Relaxed structures: CoNiSi

In CoNiSi, every Co atom was replaced by Ru, Pd or Ir. Each began in the structure of CoNiSi, and the atoms and the lattice relaxed within its symmetry.

CoNiSi (F-43m), spin-polarized, relaxed in PBEsol (VASP):
{"group": "F-43m", "cell": {"a": 5.29}, "sites": [["Co", "4c", 0.25, 0.25, 0.25], ["Ni", "4a", 0, 0, 0], ["Si", "4d", 0.25, 0.25, 0.75]]}

RuNiSi (F-43m), unstable to distortion according to a learned potential, relaxed in PBEsol (VASP):
{"group": "F-43m", "cell": {"a": 5.453}, "sites": [["Ni", "4a", 0, 0, 0], ["Ru", "4c", 0.25, 0.25, 0.25], ["Si", "4d", 0.25, 0.25, 0.75]]}

RuNiSi (F-43m), unstable to distortion according to a learned potential, relaxed in r2SCAN (VASP):
{"group": "F-43m", "cell": {"a": 5.471}, "sites": [["Ni", "4a", 0, 0, 0], ["Ru", "4c", 0.25, 0.25, 0.25], ["Si", "4d", 0.25, 0.25, 0.75]]}

IrNiSi (F-43m), held on the lattice of CoNiSi, spin-polarized, relaxed in PBEsol (VASP):
{"group": "F-43m", "cell": {"a": 5.29}, "sites": [["Ir", "4c", 0.25, 0.25, 0.25], ["Ni", "4a", 0, 0, 0], ["Si", "4d", 0.25, 0.25, 0.75]]}

IrNiSi (F-43m), held on the lattice of CoNiSi, spin-polarized, relaxed in LDA (Quantum ESPRESSO):
{"group": "F-43m", "cell": {"a": 5.238}, "sites": [["Ir", "4c", 0.25, 0.25, 0.25], ["Ni", "4a", 0, 0, 0], ["Si", "4d", 0.25, 0.25, 0.75]]}

IrNiSi (F-43m), held on the lattice of CoNiSi, spin-polarized, relaxed in r2SCAN (VASP):
{"group": "F-43m", "cell": {"a": 5.344}, "sites": [["Ir", "4c", 0.25, 0.25, 0.25], ["Ni", "4a", 0, 0, 0], ["Si", "4d", 0.25, 0.25, 0.75]]}
